Computed properties of LaYRu2Pb2Si2 (P-1)

LaYRu2Pb2Si2 was derived from LaRuGeSi (P21/m) by replacing Ge by Pb, then replacing 50% of the La by Y in an ordered pattern.

The geometry is from r2SCAN (our DFT code, 500 eV cutoff) under symmetry constraints. Values from the hybrid HSE06 (our DFT code), PBEsol (our DFT code) and the machine-learned potential PET-OMat-S follow a separate relaxation.

Computing times, on virtual CPUs of a shared AMD EPYC server
Method | k-points | One run
r2SCAN (our DFT code) | 5×5×4 | 3 min on 2 CPUs
r2SCAN (VASP) | 5×5×4 | not given
PBEsol (our DFT code) | 5×5×4 | 2.5 min on 1 CPU
r2SCAN+rVV10 (our DFT code) | 5×5×4 | 79 s on 2 CPUs
HSE06 (our DFT code) | 5×5×4 | 2.5 min on 8 CPUs
HSEsol (our DFT code) | 5×5×4 | 2.6 min on 8 CPUs
PET-OMat-S | n/a | under 1 s on 1 CPU
One run is the wall time to compute the 16-atom cell from scratch, at fixed geometry with those k-points, plus any analysis of its bands, orbitals and charges, which differs between methods.

HSE06 tends to make a metal's bands too wide and its moments too large, so a GGA is often nearer to measurement. The density of states is a broadened average over interpolated bands, and can be 20% or more from the value at the Fermi level itself.

Property | r2SCAN | HSE06 | PBEsol | PET-OMat-S
Formation energy (eV/atom) | −0.713 | −0.770 | −0.657 | −0.605
Volume per atom (Å³) | 21.68 | 21.46 | 21.19 | 22.04
Density of states within 0.4 eV of E_F (states/eV per atom) | 0.40 | 0.30 | 0.43 | n/a

It has no band gap in r2SCAN. It has none in HSE06 or HSEsol either.

At 0 K, PET-OMat-S finds a vibration that is very soft or unstable. Its r2SCAN energy of mixing from LaRuPbSi and YRuPbSi in the P21/m structure is +8 meV/atom.

data_LaYRu2Pb2Si2
_symmetry_space_group_name_H-M 'P-1'
_symmetry_Int_Tables_number 2
_cell_length_a 6.262
_cell_length_b 6.267
_cell_length_c 9.349
_cell_angle_alpha 76.36
_cell_angle_beta 76.68
_cell_angle_gamma 87.57
loop_
_atom_site_label
_atom_site_fract_x
_atom_site_fract_y
_atom_site_fract_z
Si1 0.5396 0.2896 0.5006
Si2 0.0396 0.7894 0.4983
Pb1 0.9033 0.1415 0.111
Pb2 0.3896 0.6504 0.1014
Ru1 0.2655 0.0125 0.5903
Ru2 0.2383 0.4868 0.4049
Y1 0.3436 0.0929 0.2453
La1 0.1646 0.4114 0.7674